Computed properties of CaSnTi2O6 (Amm2)

This crystal was derived from CaPbTi2O6 (I4mm; itself made from PbTiO3 by substitution) by relaxing it anew from a structure of space group Amm2, then replacing Pb by Sn.

Structure relaxed by PBE in the program VASP. Also run on that structure: r2SCAN (VASP). Relaxed separately: the machine-learned potential MACE-MPA-0.

Computing times, on virtual CPUs of a shared server
Method | k-points | One run
PBE (VASP) | 7×4×4 | 2.7 min on 1 CPU
r2SCAN (VASP) | 7×4×4 | 4.2 min on 2 CPUs
MACE-MPA-0 | n/a | under 1 s on 1 CPU
One run is the wall time to compute the 10-atom cell from scratch, at fixed geometry with those k-points, plus any analysis of its bands, orbitals and charges, which differs between methods.

Orthorhombic, Amm2 (No. 38), with a = 3.731 Å, b = 7.570 Å, c = 9.414 Å
O 4e (1/2, 0.197, 0.045), 4d (0, 0.241, 0.294), 2b (1/2, 0, 0.310), 2b (1/2, 0, 0.763)
Ca 2a (0, 0, 0.944)
Ti 4e (1/2, 0.248, 0.227)
Sn 2a (0, 0, 0.444)

Ca has 8 O at 2.41 to 2.57 Å; Ti has 5 O at 1.75 to 2.04 Å; Sn has 4 O at 2.25 to 2.30 Å.

At 0 K, PBE finds no imaginary vibration at the zone centre.

Property | Method and value
Band gap (eV) | PBE gives 1.79, r2SCAN gives 2.13
Formation energy (eV/atom) | PBE gives −2.752, MACE-MPA-0 gives −2.899
Volume per atom (Å³) | PBE gives 13.29, MACE-MPA-0 gives 13.47
Mean static permittivity | PBE gives 21.1
Bulk modulus (GPa) | MACE-MPA-0 gives 77
Long-wavelength refractive index | PBE gives 2.33
Highest TO phonon at Γ (cm⁻¹) | PBE gives 807, MACE-MPA-0 gives 795

In PBE the gap is nearly direct; the valence edge is mainly O p and Sn s; the conduction edge is mainly Ti d.